Lu3Sc3In2O (Fmm2)

This crystal was derived from Sc6In2O (Fm-3m) by replacing 50% of the Sc by Lu in an ordered pattern.

Structure relaxed by r2SCAN in the program VASP. Relaxed separately: PBEsol (GPAW) and the machine-learned potential MACE-MPA-0.

Computing times, on virtual CPUs of a shared AMD EPYC server
Method | k-points | One run
r2SCAN (VASP) | 6×6×6 | not given
r2SCAN (GPAW) | 6×6×6 | 30 min on 8 CPUs
PBEsol (GPAW) | 6×6×6 | 11 min on 8 CPUs
TM (VASP) | 6×6×6 | not given
MACE-MPA-0 | n/a | under 1 s on 1 CPU
One run is the wall time to compute the 9-atom cell from scratch, at fixed geometry with those k-points, plus any analysis of its bands, orbitals and charges, which differs between methods.

The density of states is a broadened average over interpolated bands, and can be 20% or more from the value at the Fermi level itself.

The crystal is orthorhombic (Fmm2). Its primitive cell in POSCAR format:
Lu3Sc3In2O
1.0
0 4.5869 4.6001
4.6154 0 4.6001
4.6154 4.5869 0
O Lu Sc In
1 3 3 2
Direct
0.0056 0.0056 0.9944
0.7451 0.253 0.2549
0.253 0.7451 0.747
0.7499 0.7499 0.2501
0.2422 0.7574 0.2426
0.7574 0.2422 0.7578
0.2473 0.2473 0.7527
0.2498 0.2498 0.2502
0.7498 0.7498 0.7502

Property | Method and value
Formation energy (eV/atom) | r2SCAN gives −0.984, PBEsol gives −0.938, MACE-MPA-0 gives −0.913
Volume per atom (Å³) | r2SCAN gives 21.64, PBEsol gives 20.84, MACE-MPA-0 gives 22.00
Bulk modulus (GPa) | MACE-MPA-0 gives 64
Density of states within 0.4 eV of E_F (states/eV per atom) | r2SCAN gives 0.94, PBEsol gives 0.93

It has no band gap in r2SCAN, and the states at the Fermi level are mainly Sc d and Lu d.

At 0 K, MACE-MPA-0 finds no imaginary vibration in a supercell of 72 atoms. Its r2SCAN energy of mixing from Sc6In2O and Lu6In2O in the Fm-3m structure is +9 meV/atom.